Relaxed structures: TiCoSi

In TiCoSi, one Co atom in 9 was replaced by Mg or Bi. All runs used one cell of 27 atoms, in which the atoms and the lattice relaxed.

Mg substituting for Co in TiCoSi (P-62m), 1 in 9, relaxed in r2SCAN:
27
Lattice="-6.1225 0 -3.7098 3.0572 5.1819 -3.7032 3.0572 -5.1819 -3.7032" pbc="T T T"
Si 0.136 0 -11.014
Co 0.715 -1.273 -9.191
Co 0.715 1.273 -9.191
Ti -1.361 -2.278 -7.491
Ti -1.361 2.278 -7.491
Si -0.125 0 -7.418
Ti 2.481 0 -7.38
Co 4.599 0 -5.671
Si 3.017 -1.759 -5.575
Si -3.025 -1.711 -5.571
Co 0.751 -1.253 -5.618
Co 0.751 1.253 -5.618
Si -3.025 1.711 -5.571
Si 3.017 1.759 -5.575
Si -0.11 -3.359 -5.544
Co -1.454 0 -5.47
Si -0.11 3.359 -5.544
Si 0.207 0 -3.771
Ti 1.698 -2.896 -3.655
Ti -1.358 -2.183 -3.694
Ti -3.495 0 -3.712
Ti 2.77 0 -3.726
Ti -1.358 2.183 -3.694
Ti 1.698 2.896 -3.655
Co 0.817 -1.275 -1.852
Co 0.817 1.275 -1.852
Mg -1.395 0 -1.816

Mg substituting for Co in TiCoSi (P-62m), 1 in 9, relaxed in PBEsol:
27
Lattice="-6.1132 0 -3.6762 3.0523 5.1749 -3.6693 3.0523 -5.1749 -3.6693" pbc="T T T"
Si 0.147 0 -10.918
Co 0.709 -1.272 -9.098
Co 0.709 1.272 -9.098
Ti -1.359 -2.275 -7.425
Si -0.151 0 -7.352
Ti -1.359 2.275 -7.425
Ti 2.453 0 -7.32
Co 0.753 -1.249 -5.578
Co 4.59 0 -5.638
Co 0.753 1.249 -5.578
Si -0.114 -3.349 -5.49
Si 3.015 -1.752 -5.53
Si -3.018 -1.703 -5.516
Si -3.018 1.703 -5.516
Si 3.015 1.752 -5.53
Si -0.114 3.349 -5.49
Co -1.447 0 -5.409
Ti -1.346 -2.162 -3.655
Ti -3.495 0 -3.662
Si 0.218 0 -3.736
Ti 2.765 0 -3.693
Ti -1.346 2.162 -3.655
Ti 1.706 -2.897 -3.623
Ti 1.706 2.897 -3.623
Co 0.815 -1.27 -1.837
Mg -1.405 0 -1.792
Co 0.815 1.27 -1.837

Mg substituting for Co in TiCoSi (P-62m), 1 in 9, relaxed in HSE06:
27
Lattice="-6.0839 0 -3.7087 3.0386 5.1517 -3.7033 3.0386 -5.1517 -3.7033" pbc="T T T"
Si 0.138 0 -10.992
Co 0.715 -1.268 -9.186
Co 0.715 1.268 -9.186
Ti -1.351 -2.267 -7.494
Ti -1.351 2.267 -7.494
Si -0.1 0 -7.416
Ti 2.49 0 -7.359
Co 4.567 0 -5.662
Si 2.989 -1.763 -5.568
Si -3.01 -1.702 -5.582
Co 0.736 -1.243 -5.612
Co 0.736 1.243 -5.612
Si -3.01 1.702 -5.582
Si 2.989 1.763 -5.568
Si -0.103 -3.345 -5.547
Co -1.444 0 -5.473
Si -0.103 3.345 -5.547
Si 0.198 0 -3.78
Ti -1.36 -2.181 -3.705
Ti -3.456 0 -3.74
Ti 2.747 0 -3.734
Ti -1.36 2.181 -3.705
Ti 1.676 -2.881 -3.646
Ti 1.676 2.881 -3.646
Co 0.817 -1.269 -1.85
Mg -1.366 0 -1.813
Co 0.817 1.269 -1.85

Bi substituting for Co in TiCoSi (P-62m), 1 in 9, relaxed in r2SCAN:
27
Lattice="-6.1843 0 -3.7613 3.0838 5.1807 -3.7478 3.0838 -5.1807 -3.7478" pbc="T T T"
Si 0.22 0 -11.034
Co 0.677 -1.29 -9.258
Co 0.677 1.29 -9.258
Ti -1.384 -2.265 -7.661
Ti -1.384 2.265 -7.661
Si -0.141 0 -7.496
Ti 2.441 0 -7.484
Si 3.056 -1.721 -5.668
Co 0.791 -1.28 -5.728
Co 4.655 0 -5.706
Co 0.791 1.28 -5.728
Si 3.056 1.721 -5.668
Si -0.266 -3.237 -5.609
Si -3.017 -1.699 -5.647
Si -3.017 1.699 -5.647
Si -0.266 3.237 -5.609
Co -1.432 0 -5.539
Si 0.314 0 -3.92
Ti -3.535 0 -3.779
Ti 2.831 0 -3.755
Ti 1.726 -2.872 -3.701
Ti -1.378 -2.123 -3.682
Ti -1.378 2.123 -3.682
Ti 1.726 2.872 -3.701
Co 0.839 -1.286 -1.903
Co 0.839 1.286 -1.903
Bi -1.483 0 -1.781

Bi substituting for Co in TiCoSi (P-62m), 1 in 9, relaxed in PBEsol:
27
Lattice="-6.1673 0 -3.7385 3.0742 5.1625 -3.7232 3.0742 -5.1625 -3.7232" pbc="T T T"
Si 0.227 0 -10.974
Co 0.669 -1.284 -9.195
Co 0.669 1.284 -9.195
Ti -1.381 -2.257 -7.615
Ti -1.381 2.257 -7.615
Si -0.153 0 -7.446
Ti 2.424 0 -7.438
Co 0.789 -1.273 -5.694
Co 4.642 0 -5.674
Co 0.789 1.273 -5.694
Si -0.269 -3.225 -5.573
Si -3.009 -1.69 -5.613
Si 3.048 -1.715 -5.633
Si -3.009 1.69 -5.613
Si 3.048 1.715 -5.633
Si -0.269 3.225 -5.573
Co -1.426 0 -5.498
Si 0.316 0 -3.886
Ti -3.519 0 -3.752
Ti 1.726 -2.869 -3.681
Ti -1.371 -2.11 -3.655
Ti 2.82 0 -3.734
Ti -1.371 2.11 -3.655
Ti 1.726 2.869 -3.681
Co 0.833 -1.275 -1.886
Co 0.833 1.275 -1.886
Bi -1.488 0 -1.767

Bi substituting for Co in TiCoSi (P-62m), 1 in 9, relaxed in HSE06:
27
Lattice="-6.1629 0 -3.7542 3.0749 5.1324 -3.7434 3.0749 -5.1324 -3.7434" pbc="T T T"
Si 0.248 0 -10.991
Co 0.666 -1.294 -9.225
Co 0.666 1.294 -9.225
Ti -1.392 -2.254 -7.643
Ti -1.392 2.254 -7.643
Si -0.123 0 -7.489
Ti 2.448 0 -7.496
Si 3.035 -1.714 -5.664
Co 0.78 -1.265 -5.725
Co 4.643 0 -5.71
Co 0.78 1.265 -5.725
Si 3.035 1.714 -5.664
Si -0.254 -3.222 -5.602
Si -3.024 -1.657 -5.633
Si -3.024 1.657 -5.633
Si -0.254 3.222 -5.602
Co -1.394 0 -5.521
Si 0.324 0 -3.927
Ti 2.819 0 -3.776
Ti 1.714 -2.853 -3.685
Ti -1.378 -2.094 -3.699
Ti -3.517 0 -3.719
Ti -1.378 2.094 -3.699
Ti 1.714 2.853 -3.685
Co 0.844 -1.279 -1.923
Co 0.844 1.279 -1.923
Bi -1.445 0 -1.772

Bi substituting for Co in TiCoSi (P-62m), 1 in 9, relaxed in HSE12s:
27
Lattice="-6.1632 0 -3.7359 3.0755 5.1243 -3.726 3.0755 -5.1243 -3.726" pbc="T T T"
Si 0.251 0 -10.92
Co 0.672 -1.294 -9.17
Co 0.672 1.294 -9.17
Ti -1.399 -2.249 -7.6
Ti -1.399 2.249 -7.6
Si -0.123 0 -7.455
Ti 2.444 0 -7.459
Co 0.781 -1.264 -5.707
Co 4.652 0 -5.686
Co 0.781 1.264 -5.707
Si -0.242 -3.221 -5.578
Si -3.037 -1.655 -5.606
Si 3.032 -1.72 -5.638
Si -3.037 1.655 -5.606
Si 3.032 1.72 -5.638
Si -0.242 3.221 -5.578
Co -1.385 0 -5.484
Si 0.33 0 -3.918
Ti 2.813 0 -3.761
Ti 1.71 -2.855 -3.668
Ti -1.379 -2.082 -3.693
Ti -3.516 0 -3.704
Ti -1.379 2.082 -3.693
Ti 1.71 2.855 -3.668
Co 0.845 -1.273 -1.915
Co 0.845 1.273 -1.915
Bi -1.434 0 -1.763
